Computed properties of ScNiAuIn (F-43m)

The starting structure is a calculated one from the Alexandria database (agm001356378).

How was it computed?
Our DFT code relaxed the cell in r2SCAN, with our DFT code's soft PAW datasets, plane waves to 500 eV, Gaussian smearing of 0.1 eV. A copy was also relaxed with the hybrid HSE06 (our DFT code).

Computing times, on virtual CPUs of a shared AMD EPYC server
Method | k-points | One run
r2SCAN (our DFT code) | 10×10×10 | 33 s on 1 CPU
rSCAN (VASP) | 10×10×10 | not given
HSE06 (our DFT code) | 8×8×8 | 61 s on 4 CPUs
HISS (our DFT code) | 8×8×8 | 48 s on 4 CPUs
PBEsol+DMFT (w2dynamics) | 16×16×16 | not given
One run is the wall time to compute the 4-atom cell from scratch, at fixed geometry with those k-points, plus any analysis of its bands, orbitals and charges, which differs between methods. DMFT's k-points and times are for primitive cells, which can have fewer atoms, and one run covers its bands and all the iterations of its loop.

The properties listed below are for a state with no moment on Ni. The plasma energy is the unscreened one, from the bands' slopes on the Fermi surface, which was sampled on a fine grid of its own, and not on the k-mesh. It is not the plasmon's energy, which is shifted by transitions between bands. Among metals that have been measured, Drude fits to optical data mostly come within 10% of such values for simple and noble metals. They are up to about 40% lower for transition metals and their compounds, and lower still for strongly correlated ones. Spin-orbit coupling can matter with Au: in tests on metals with 5d elements, it lowered the plasma energy by 5% typically and 17% at most. The product ρλ of resistivity and mean free path follows from the Fermi surface alone, which was sampled on a fine grid of its own, and not on the k-mesh. It assumes one mean free path λ for all electrons, and gives neither ρ nor λ by itself. The smaller it is, the less resistivity a thin film's or wire's surfaces add. As a guide to real films it is rough: among metals that have been measured, fits to resistivity against thickness match it for some, and are larger for most, at times tenfold. Spin-orbit coupling can matter with Au: in tests on W and Pt, it raised ρλ by 10 to 25%. HSE06 tends to make a metal's bands too wide and its moments too large, so a GGA is often nearer to measurement.

Where are the atoms?
{"space_group": "F-43m (No. 216)", "abc_angstrom": [6.503, 6.503, 6.503], "angles": [90, 90, 90], "sites": [["Sc", "4a", 0, 0, 0], ["Ni", "4c", 0.25, 0.25, 0.25], ["In", "4b", 0, 0, 0.5], ["Au", "4d", 0.25, 0.25, 0.75]]}

What is known of its stability?
At 0 K, r2SCAN finds no imaginary vibration at the zone centre, though the machine-learned potential MACE-MPA-0 finds a vibration that is very soft or unstable.

What does the calculation predict?
Property | r2SCAN | HSE06
Formation energy (eV/atom) | −0.518 | −0.545
Volume per atom (Å³) | 17.19 | 17.26
Drude plasma energy (mean over directions), in eV | 5.44 | n/a
Resistivity times mean free path, ρλ (mean over directions), in 10⁻¹⁶ Ω m² | 10.2 | n/a

It has no band gap in r2SCAN, and the states at the Fermi level are mainly Sc d and Ni d. It has none in HSE06 or HISS either. Local-orbital BLYP in the program SIESTA disagrees on the volume per atom, giving 18.50 Å³. Dynamical mean-field theory (PBEsol+DMFT in w2dynamics; U = 8.5 eV and J = 0.93 eV on Ni d) describes the paramagnet at 600 K. Such results depend on U and J. The paramagnet is a Fermi liquid. It has a mass enhancement of 1.3 and no large unscreened d moment.